Crystal record: Li7VAs4 (C2/c)

The starting structure is Materials Project mp-673833.

Method
VASP relaxed the atoms and the lattice in PBE, with PBE PAW potentials (Li_sv, V_pv, As), a 520 eV cutoff, Gaussian smearing of 0.1 eV and 5×5×3 k-points along the computed cell's own vectors. The spins are collinear and spin–orbit coupling is left out, so no moment has an orbital part. An atom's moment is the part within a sphere round it, so the atoms' moments needn't add up to the cell's.

Computing times, on virtual CPUs of a shared Intel Xeon server
Method | k-points | Work | Runs | Total CPU time
PBE (VASP) | 5×5×3 | 1 cell of 24 atoms, relaxed | 3 | 2 h
A total includes any relaxation, mostly from another method's geometry, and further runs for band edges, spin states, other properties or references, whose cells and meshes can differ.

The PBE formation energy is against the pure elements, each relaxed by the same method, and has no fitted corrections. In a test on known compounds, such values lay typically 0.05 eV per atom from measured enthalpies, and over 0.18 in one case of ten. It doesn't show whether the crystal is stable against other compounds.

Results
Property | Method and value
Net spin moment of the 24-atom cell | PBE gives 0.00 μB
Formation energy | PBE gives −0.660 eV/atom
Volume | PBE gives 17.99 Å³ per atom

In PBE the state given has no atom with a moment of 0.1 μB or more, and a gap at the computed k-points. Its spins started with sizes of 2.5 μB on V. The crystal was first relaxed from a start with parallel spins, and one other pattern of signs was then tried at that geometry. That ended with much the same moments as the first. An order that wasn't tried may lie lower. The relaxation kept the symmetry of the atoms and their starting spins. Any distortions of under 0.02 Å were then averaged out.

Structure
The crystal is monoclinic, C2/c (No. 15), with a = 13.349 Å, b = 6.048 Å, c = 11.977 Å, β = 116.7°. These and the sites are of the conventional cell, and the computed one has 24 atoms.

Element | Site | Position | Spin moment in PBE (μB)
Li | 8f | 0.2500, 0.2264, 0.3764 | 0.00
Li | 4e | 0, 0.2389, 1/4 | 0.00
Li | 8f | 0.2409, 0.2273, 0.1218 | 0.00
Li | 8f | 0.0013, 0.2504, 0.0078 | 0.00
V | 4e | 0, 0.7393, 1/4 | 0.00
As | 8f | 0.3831, 0.0164, 0.0761 | 0.00
As | 8f | 0.1175, 0.0381, 0.6937 | 0.00